Relaxed structures: La2Au3Cu

One point defect at a time was put into La2Au3Cu: Cu vacancy; Cu-on-Au antisite (next to 3 Au); La-on-Au antisite (next to 3 Au). The perfect cell has 24 atoms. Its lattice was held, and the atoms relaxed.

La2Au3Cu (Pmm2), relaxed in PBEsol:
{"group": "Pmm2", "cell": {"a": 3.697, "b": 4.544, "c": 8.056}, "sites": [["Au", "1c", 0.5, 0, 0.3556], ["Au", "1d", 0.5, 0.5, 0.1627], ["Au", "1d", 0.5, 0.5, 0.8207], ["Cu", "1c", 0.5, 0, 0.6738], ["La", "1a", 0, 0, 0.9996], ["La", "1b", 0, 0.5, 0.5043]]}

A neutral Cu vacancy in La2Au3Cu (Pmm2), 24-atom cell, relaxed in r2SCAN:
{"group": "Fmm2", "cell": {"a": 9.137, "b": 15.222, "c": 16.231}, "sites": [["Au", "4a", 0, 0, 0.4468], ["Au", "4a", 0, 0, 0.9422], ["Au", "8b", 0.25, 0.25, 0.0439], ["Au", "8b", 0.25, 0.25, 0.2151], ["Au", "8c", 0, 0.2488, 0.4466], ["Au", "8d", 0.2459, 0, 0.7166], ["Au", "8d", 0.2497, 0, 0.0438], ["Cu", "4a", 0, 0, 0.2889], ["Cu", "8c", 0, 0.246, 0.2881], ["La", "8c", 0, 0.1261, 0.6253], ["La", "8c", 0, 0.1264, 0.1256], ["La", "16e", 0.2491, 0.1259, 0.8728]]}

A neutral Cu vacancy in La2Au3Cu (Pmm2), 24-atom cell, relaxed in PBEsol:
{"group": "Fmm2", "cell": {"a": 9.088, "b": 14.787, "c": 16.111}, "sites": [["Au", "4a", 0, 0, 0.4476], ["Au", "4a", 0, 0, 0.9423], ["Au", "8b", 0.25, 0.25, 0.0437], ["Au", "8b", 0.25, 0.25, 0.2146], ["Au", "8c", 0, 0.2488, 0.4474], ["Au", "8d", 0.2448, 0, 0.7161], ["Au", "8d", 0.2492, 0, 0.0435], ["Cu", "4a", 0, 0, 0.2887], ["Cu", "8c", 0, 0.2448, 0.2884], ["La", "8c", 0, 0.1257, 0.1256], ["La", "8c", 0, 0.1261, 0.625], ["La", "16e", 0.2493, 0.1259, 0.8729]]}

A neutral Cu-on-Au antisite (next to 3 Au) in La2Au3Cu (Pmm2), 24-atom cell, relaxed in r2SCAN:
{"group": "Fmm2", "cell": {"a": 9.137, "b": 15.222, "c": 16.231}, "sites": [["Au", "4a", 0, 0, 0.4563], ["Au", "4a", 0, 0, 0.7917], ["Au", "4a", 0, 0, 0.9654], ["Au", "8b", 0.25, 0.25, 0.196], ["Au", "8c", 0, 0.2493, 0.4651], ["Au", "8c", 0, 0.2495, 0.2936], ["Au", "8d", 0.2362, 0, 0.2024], ["Cu", "4a", 0, 0, 0.2938], ["Cu", "8b", 0.25, 0.25, 0.0376], ["Cu", "8d", 0.2464, 0, 0.5401], ["La", "8c", 0, 0.1233, 0.6229], ["La", "8c", 0, 0.1255, 0.1227], ["La", "16e", 0.2492, 0.1246, 0.3747]]}

A neutral Cu-on-Au antisite (next to 3 Au) in La2Au3Cu (Pmm2), 24-atom cell, relaxed in PBEsol:
{"group": "Fmm2", "cell": {"a": 9.088, "b": 14.787, "c": 16.111}, "sites": [["Au", "4a", 0, 0, 0.4564], ["Au", "4a", 0, 0, 0.7916], ["Au", "4a", 0, 0, 0.9647], ["Au", "8b", 0.25, 0.25, 0.1968], ["Au", "8c", 0, 0.2494, 0.4645], ["Au", "8c", 0, 0.2498, 0.2934], ["Au", "8d", 0.2373, 0, 0.2027], ["Cu", "4a", 0, 0, 0.2935], ["Cu", "8b", 0.25, 0.25, 0.0378], ["Cu", "8d", 0.2467, 0, 0.5401], ["La", "8c", 0, 0.1234, 0.6228], ["La", "8c", 0, 0.1255, 0.1228], ["La", "16e", 0.2491, 0.1247, 0.3746]]}

A neutral La-on-Au antisite (next to 3 Au) in La2Au3Cu (Pmm2), 24-atom cell, relaxed in r2SCAN:
{"group": "Fmm2", "cell": {"a": 9.137, "b": 15.222, "c": 16.231}, "sites": [["Au", "4a", 0, 0, 0.4732], ["Au", "4a", 0, 0, 0.7912], ["Au", "4a", 0, 0, 0.9631], ["Au", "8b", 0.25, 0.25, 0.198], ["Au", "8c", 0, 0.2153, 0.2919], ["Au", "8c", 0, 0.2336, 0.4641], ["Au", "8d", 0.2482, 0, 0.6928], ["Cu", "8b", 0.25, 0.25, 0.039], ["Cu", "8d", 0.2481, 0, 0.0357], ["La", "4a", 0, 0, 0.2983], ["La", "8c", 0, 0.13, 0.6283], ["La", "8c", 0, 0.1311, 0.1105], ["La", "16e", 0.2214, 0.1334, 0.8801]]}

A neutral La-on-Au antisite (next to 3 Au) in La2Au3Cu (Pmm2), 24-atom cell, relaxed in PBEsol:
{"group": "Fmm2", "cell": {"a": 9.088, "b": 14.787, "c": 16.111}, "sites": [["Au", "4a", 0, 0, 0.4731], ["Au", "4a", 0, 0, 0.7909], ["Au", "4a", 0, 0, 0.9625], ["Au", "8b", 0.25, 0.25, 0.1985], ["Au", "8c", 0, 0.217, 0.2912], ["Au", "8c", 0, 0.2286, 0.4635], ["Au", "8d", 0.249, 0, 0.6941], ["Cu", "8b", 0.25, 0.25, 0.0389], ["Cu", "8d", 0.2476, 0, 0.0363], ["La", "4a", 0, 0, 0.2989], ["La", "8c", 0, 0.1299, 0.6293], ["La", "8c", 0, 0.1317, 0.1096], ["La", "16e", 0.2197, 0.1342, 0.8797]]}
